Relaxed structures: BiSbTe3

In BiSbTe3, every Te atom was replaced by S or Se. Each began in the structure of BiSbTe3, and the atoms and the lattice relaxed within its symmetry.

BiSbTe3 (R3m), relaxed in r2SCAN+D3(BJ) (VASP):
{"group": "R3m", "cell": {"a": 4.337, "c": 31.143}, "sites": [["Bi", "3a", 0, 0, 0.3976], ["Sb", "3a", 0, 0, 0.602], ["Te", "3a", 0, 0, 0.2152], ["Te", "3a", 0, 0, 0.7872], ["Te", "3a", 0, 0, 0.998]]}

BiSbTe3 (R3m), relaxed in rev-vdW-DF2 (VASP):
{"group": "R3m", "cell": {"a": 4.372, "c": 30.548}, "sites": [["Bi", "3a", 0, 0, 0.399], ["Sb", "3a", 0, 0, 0.6006], ["Te", "3a", 0, 0, 0.212], ["Te", "3a", 0, 0, 0.7903], ["Te", "3a", 0, 0, 0.9981]]}

BiSbTe3 (R3m), relaxed in r2SCAN+D4 (VASP):
{"group": "R3m", "cell": {"a": 4.344, "c": 31.348}, "sites": [["Bi", "3a", 0, 0, 0.3972], ["Sb", "3a", 0, 0, 0.6024], ["Te", "3a", 0, 0, 0.2159], ["Te", "3a", 0, 0, 0.7864], ["Te", "3a", 0, 0, 0.9981]]}

BiSbTe3 (R3m), relaxed in LDA (CP2K):
{"group": "R3m", "cell": {"a": 4.325, "c": 29.853}, "sites": [["Bi", "3a", 0, 0, 0.6006], ["Sb", "3a", 0, 0, 0.3997], ["Te", "3a", 0, 0, 0.002], ["Te", "3a", 0, 0, 0.2088], ["Te", "3a", 0, 0, 0.789]]}

BiSbS3 (R3m), relaxed in r2SCAN+D3(BJ) (VASP):
{"group": "R3m", "cell": {"a": 3.948, "c": 27.917}, "sites": [["Bi", "3a", 0, 0, 0.6012], ["S", "3a", 0, 0, 0.0022], ["S", "3a", 0, 0, 0.2151], ["S", "3a", 0, 0, 0.7822], ["Sb", "3a", 0, 0, 0.3993]]}

BiSbS3 (R3m), relaxed in rev-vdW-DF2 (VASP):
{"group": "R3m", "cell": {"a": 3.972, "c": 27.64}, "sites": [["Bi", "3a", 0, 0, 0.3997], ["S", "3a", 0, 0, 0.2155], ["S", "3a", 0, 0, 0.787], ["S", "3a", 0, 0, 0.9979], ["Sb", "3a", 0, 0, 0.5998]]}

BiSbS3 (R3m), relaxed in r2SCAN+D4 (VASP):
{"group": "R3m", "cell": {"a": 3.953, "c": 28.1}, "sites": [["Bi", "3a", 0, 0, 0.6017], ["S", "3a", 0, 0, 0.002], ["S", "3a", 0, 0, 0.2159], ["S", "3a", 0, 0, 0.7815], ["Sb", "3a", 0, 0, 0.3989]]}

BiSbS3 (R3m), relaxed in LDA (CP2K):
{"group": "R3m", "cell": {"a": 3.925, "c": 26.52}, "sites": [["Bi", "3a", 0, 0, 0.401], ["S", "3a", 0, 0, 0.2117], ["S", "3a", 0, 0, 0.791], ["S", "3a", 0, 0, 0.9978], ["Sb", "3a", 0, 0, 0.5984]]}

BiSbSe3 (R3m), relaxed in r2SCAN+D3(BJ) (VASP):
{"group": "R3m", "cell": {"a": 4.083, "c": 29.084}, "sites": [["Bi", "3a", 0, 0, 0.6015], ["Sb", "3a", 0, 0, 0.399], ["Se", "3a", 0, 0, 0.002], ["Se", "3a", 0, 0, 0.2134], ["Se", "3a", 0, 0, 0.7842]]}

BiSbSe3 (R3m), relaxed in rev-vdW-DF2 (VASP):
{"group": "R3m", "cell": {"a": 4.117, "c": 28.625}, "sites": [["Bi", "3a", 0, 0, 0.3998], ["Sb", "3a", 0, 0, 0.5998], ["Se", "3a", 0, 0, 0.2128], ["Se", "3a", 0, 0, 0.7895], ["Se", "3a", 0, 0, 0.9981]]}

BiSbSe3 (R3m), relaxed in r2SCAN+D4 (VASP):
{"group": "R3m", "cell": {"a": 4.087, "c": 29.282}, "sites": [["Bi", "3a", 0, 0, 0.3981], ["Sb", "3a", 0, 0, 0.6014], ["Se", "3a", 0, 0, 0.2165], ["Se", "3a", 0, 0, 0.7858], ["Se", "3a", 0, 0, 0.9981]]}

BiSbSe3 (R3m), relaxed in LDA (CP2K):
{"group": "R3m", "cell": {"a": 4.063, "c": 27.699}, "sites": [["Bi", "3a", 0, 0, 0.4006], ["Sb", "3a", 0, 0, 0.599], ["Se", "3a", 0, 0, 0.2105], ["Se", "3a", 0, 0, 0.7919], ["Se", "3a", 0, 0, 0.998]]}
